Relaxed structures: NbMo8

Biaxial strain was applied to NbMo8 in the (001) plane. Positive strain is tensile. The atoms and the rest of the lattice relaxed, so that the only stress is the imposed one.

NbMo8 (I4/mmm), relaxed in PBEsol:
{"group": "I4/mmm", "cell": {"a": 9.432, "c": 3.144}, "sites": [["Mo", "8h", 0.1688, 0.1688, 0.5], ["Mo", "8i", 0, 0.3345, 0], ["Nb", "2a", 0, 0, 0]]}

NbMo8 (I4/mmm), relaxed in HSEsol:
{"group": "I4/mmm", "cell": {"a": 9.4, "c": 3.129}, "sites": [["Mo", "8h", 0.1691, 0.1691, 0.5], ["Mo", "8i", 0, 0.3347, 0], ["Nb", "2a", 0, 0, 0]]}

NbMo8 (I4/mmm), -1% biaxial strain in the (001) plane, relaxed in r2SCAN:
{"group": "I4/mmm", "cell": {"a": 9.403, "c": 3.188}, "sites": [["Mo", "8h", 0.1688, 0.1688, 0.5], ["Mo", "8i", 0, 0.3345, 0], ["Nb", "2a", 0, 0, 0]]}

NbMo8 (I4/mmm), -1% biaxial strain in the (001) plane, relaxed in PBEsol:
{"group": "I4/mmm", "cell": {"a": 9.338, "c": 3.166}, "sites": [["Mo", "8h", 0.1686, 0.1686, 0.5], ["Mo", "8i", 0, 0.3345, 0], ["Nb", "2a", 0, 0, 0]]}

NbMo8 (I4/mmm), -0.5% biaxial strain in the (001) plane, relaxed in r2SCAN:
{"group": "I4/mmm", "cell": {"a": 9.45, "c": 3.177}, "sites": [["Mo", "8h", 0.1689, 0.1689, 0.5], ["Mo", "8i", 0, 0.3345, 0], ["Nb", "2a", 0, 0, 0]]}

NbMo8 (I4/mmm), -0.5% biaxial strain in the (001) plane, relaxed in PBEsol:
{"group": "I4/mmm", "cell": {"a": 9.385, "c": 3.155}, "sites": [["Mo", "8h", 0.1687, 0.1687, 0.5], ["Mo", "8i", 0, 0.3345, 0], ["Nb", "2a", 0, 0, 0]]}

NbMo8 (I4/mmm), +0.5% biaxial strain in the (001) plane, relaxed in r2SCAN:
{"group": "I4/mmm", "cell": {"a": 9.545, "c": 3.156}, "sites": [["Mo", "8h", 0.169, 0.169, 0.5], ["Mo", "8i", 0, 0.3346, 0], ["Nb", "2a", 0, 0, 0]]}

NbMo8 (I4/mmm), +0.5% biaxial strain in the (001) plane, relaxed in PBEsol:
{"group": "I4/mmm", "cell": {"a": 9.479, "c": 3.134}, "sites": [["Mo", "8h", 0.1688, 0.1688, 0.5], ["Mo", "8i", 0, 0.3346, 0], ["Nb", "2a", 0, 0, 0]]}

NbMo8 (I4/mmm), +1% biaxial strain in the (001) plane, relaxed in r2SCAN:
{"group": "I4/mmm", "cell": {"a": 9.593, "c": 3.146}, "sites": [["Mo", "8h", 0.1691, 0.1691, 0.5], ["Mo", "8i", 0, 0.3347, 0], ["Nb", "2a", 0, 0, 0]]}

NbMo8 (I4/mmm), +1% biaxial strain in the (001) plane, relaxed in PBEsol:
{"group": "I4/mmm", "cell": {"a": 9.527, "c": 3.123}, "sites": [["Mo", "8h", 0.1689, 0.1689, 0.5], ["Mo", "8i", 0, 0.3346, 0], ["Nb", "2a", 0, 0, 0]]}

NbMo8 (I4/mmm), +1% biaxial strain in the (001) plane, relaxed in HSEsol:
{"group": "I4/mmm", "cell": {"a": 9.494, "c": 3.11}, "sites": [["Mo", "8h", 0.1693, 0.1693, 0.5], ["Mo", "8i", 0, 0.3348, 0], ["Nb", "2a", 0, 0, 0]]}

NbMo8 (I4/mmm), +1% biaxial strain in the (001) plane, other dimensions held, relaxed in r2SCAN:
{"group": "I4/mmm", "cell": {"a": 9.593, "c": 3.166}, "sites": [["Mo", "8h", 0.1691, 0.1691, 0.5], ["Mo", "8i", 0, 0.3347, 0], ["Nb", "2a", 0, 0, 0]]}

NbMo8 (I4/mmm), +1% biaxial strain in the (001) plane, other dimensions held, relaxed in PBEsol:
{"group": "I4/mmm", "cell": {"a": 9.527, "c": 3.144}, "sites": [["Mo", "8h", 0.1689, 0.1689, 0.5], ["Mo", "8i", 0, 0.3346, 0], ["Nb", "2a", 0, 0, 0]]}
